Orthorhombic Sn2GeSi5 from first principles

This crystal was modelled from Sn2GeSi5 (Amm2; itself made from Si by substitution) by rearranging the Ge and Sn atoms into a pattern of space group Ima2.

How was it computed?
Our DFT code relaxed the cell in HSE06, with our DFT code's soft PAW datasets, plane waves to 420 eV, Gaussian smearing of 0.02 eV. A copy was also relaxed with r2SCAN (our DFT code).

Computing times, on virtual CPUs of a shared AMD EPYC server
Method | k-points | One run
HSE06 (our DFT code) | 4×4×4 | 1.7 min on 4 CPUs
HSE06 (VASP) | 2×2×2 | not given
r2SCAN (our DFT code) | 4×4×4 | 89 s on 1 CPU
MS1 (VASP) | 4×4×4 | not given
HSE12 (our DFT code) | 2×2×2 | 63 s on 1 CPU
One run is the wall time to compute the 16-atom cell from scratch, at fixed geometry with those k-points, plus any analysis of its bands, orbitals and charges, which differs between methods. Semilocal runs correct the energies, forces and stresses of HSE06 (VASP) for a coarse k-mesh, and a single run's time leaves them out.

Where are the atoms?
{"space_group": "Ima2 (No. 46)", "abc_angstrom": [8.134, 8.146, 11.494], "angles": [90, 90, 90], "sites": [["Si", "8c", 0.0089, 0.7371, 0.3735], ["Si", "4a", 0, 0, 0.7506], ["Si", "4b", 0.25, 0.5076, 0.1324], ["Si", "4b", 0.75, 0.0108, 0.1198], ["Sn", "4a", 0, 0, 0.2505], ["Ge", "4b", 0.75, 0.2497, 0.4995], ["Sn", "4b", 0.25, 0.2494, 0.0001]]}

What does the calculation predict?
Band gap (eV): HSE06 gives 0.59, r2SCAN gives 0.26
Formation energy (eV/atom): HSE06 gives 0.135, r2SCAN gives 0.134
Volume per atom (Å³): HSE06 gives 23.80, r2SCAN gives 23.86

In HSE06 the gap is direct in this ordered cell; the valence edge is mainly Si p and Sn p; the conduction edge is mainly Si s and Ge s. In VASP, HSE06 gives a band gap of 0.68 eV. The hybrid HSE12 in our DFT code disagrees on the band gap, giving 0.88 eV. The tight-binding model GFN1-xTB has no result, as it failed a test of convergence.

What is known of its stability?
At 0 K, PBEsol in our DFT code finds no imaginary vibration at the zone centre. In HSE06 another ordering, of space group Amm2, lies 8 meV/atom lower.